Relaxed structures: TiS2

The amount of Cu in TiS2 was varied, by putting it in place of one Ti atom in cells of 24 and 12 atoms. In each cell the atoms and the lattice relaxed.

TiS2 (Fd-3m), relaxed in PBEsol (Quantum ESPRESSO):
{"group": "Fd-3m", "origin": 2, "cell": {"a": 9.616}, "sites": [["S", "32e", 0.0001, 0.0001, 0.7499], ["Ti", "16c", 0, 0, 0]]}

TiS2 (Fd-3m), relaxed in rMS-RPBEl (VASP):
{"group": "Fd-3m", "origin": 2, "cell": {"a": 9.932}, "sites": [["S", "32e", 0.0041, 0.0041, 0.2459], ["Ti", "16c", 0, 0, 0]]}

Cu substituting for Ti in TiS2 (Fd-3m), 12.5% Cu, relaxed in PBEsol (Quantum ESPRESSO):
{"group": "P2/m", "cell": {"a": 6.831, "b": 6.77, "c": 9.566, "beta": 90.58}, "sites": [["Cu", "1a", 0, 0, 0], ["S", "2m", 0.0047, 0, 0.7572], ["S", "2m", 0.4969, 0, 0.2522], ["S", "2n", 0.0039, 0.5, 0.7504], ["S", "2n", 0.4963, 0.5, 0.248], ["S", "4o", 0.2495, 0.2497, 0.4975], ["S", "4o", 0.2516, 0.2481, 0.998], ["Ti", "1d", 0.5, 0, 0], ["Ti", "1f", 0, 0.5, 0.5], ["Ti", "1h", 0.5, 0.5, 0.5], ["Ti", "4o", 0.2531, 0.2488, 0.7495]]}

Cu substituting for Ti in TiS2 (Fd-3m), 12.5% Cu, relaxed in r2SCAN (VASP):
{"group": "P2/m", "cell": {"a": 6.954, "b": 6.896, "c": 9.786, "beta": 90.44}, "sites": [["Cu", "1a", 0, 0, 0], ["S", "2m", 0.0094, 0, 0.7606], ["S", "2m", 0.4984, 0, 0.7507], ["S", "2n", 0.0077, 0.5, 0.7472], ["S", "2n", 0.4991, 0.5, 0.748], ["S", "4o", 0.2495, 0.2541, 0.5015], ["S", "4o", 0.2529, 0.2439, 0.9957], ["Ti", "1d", 0.5, 0, 0], ["Ti", "1f", 0, 0.5, 0.5], ["Ti", "1h", 0.5, 0.5, 0.5], ["Ti", "4o", 0.2528, 0.2487, 0.7508]]}

Cu substituting for Ti in TiS2 (Fd-3m), 12.5% Cu, relaxed in rMS-RPBEl (VASP):
{"group": "P2/m", "cell": {"a": 7.053, "b": 6.979, "c": 9.925, "beta": 90.7}, "sites": [["Cu", "1a", 0, 0, 0], ["S", "2m", 0.0158, 0, 0.763], ["S", "2m", 0.4975, 0, 0.7521], ["S", "2n", 0.0131, 0.5, 0.7449], ["S", "2n", 0.498, 0.5, 0.7465], ["S", "4o", 0.2497, 0.2571, 0.5027], ["S", "4o", 0.2521, 0.2389, 0.9927], ["Ti", "1d", 0.5, 0, 0], ["Ti", "1f", 0, 0.5, 0.5], ["Ti", "1h", 0.5, 0.5, 0.5], ["Ti", "4o", 0.2556, 0.249, 0.7495]]}

Cu substituting for Ti in TiS2 (Fd-3m), 12.5% Cu, relaxed in HSE06 (VASP):
{"group": "P2/m", "cell": {"a": 6.929, "b": 6.829, "c": 9.791, "beta": 90.5}, "sites": [["Cu", "1a", 0, 0, 0], ["S", "2m", 0.0111, 0, 0.7612], ["S", "2m", 0.4996, 0, 0.7517], ["S", "2n", 0.0076, 0.5, 0.7465], ["S", "2n", 0.4989, 0.5, 0.2545], ["S", "4o", 0.2492, 0.2531, 0.5025], ["S", "4o", 0.2576, 0.2483, 0.9945], ["Ti", "1d", 0.5, 0, 0], ["Ti", "1f", 0, 0.5, 0.5], ["Ti", "1h", 0.5, 0.5, 0.5], ["Ti", "4o", 0.2537, 0.2487, 0.7517]]}

Cu substituting for Ti in TiS2 (Fd-3m), 25% Cu, relaxed in PBEsol (Quantum ESPRESSO):
12
Lattice="-4.7648 -0.0007 4.7637 4.8213 0.0572 4.8204 0.0007 4.7648 -4.7637" pbc="T T T"
S -1.261 3.522 -1.236
Ti 1.155 3.526 -1.232
S -1.066 1.187 1.193
Ti -1.258 3.526 1.181
S -3.597 3.717 1.193
S 1.153 3.802 1.179
Ti -1.258 1.174 3.532
S -1.211 3.573 3.58
S -3.597 1.187 3.725
S 1.152 1.172 3.807
S -0.982 1.171 5.943
Cu 1.357 1.377 6.147

Cu substituting for Ti in TiS2 (Fd-3m), 25% Cu, relaxed in r2SCAN (VASP):
12
Lattice="-4.8553 0.0002 4.8555 4.9158 0.0603 4.9164 -0.0002 4.8553 -4.8555" pbc="T T T"
S -1.241 3.634 -1.214
Ti 1.193 3.615 -1.233
Ti -1.26 3.615 1.22
S 1.176 3.841 1.203
S -1.154 1.245 1.252
S -3.631 3.722 1.252
Ti -1.26 1.213 3.622
S -1.241 3.635 3.642
S -3.631 1.245 3.728
S 1.176 1.196 3.849
S -1.034 1.196 6.059
Cu 1.323 1.343 6.205
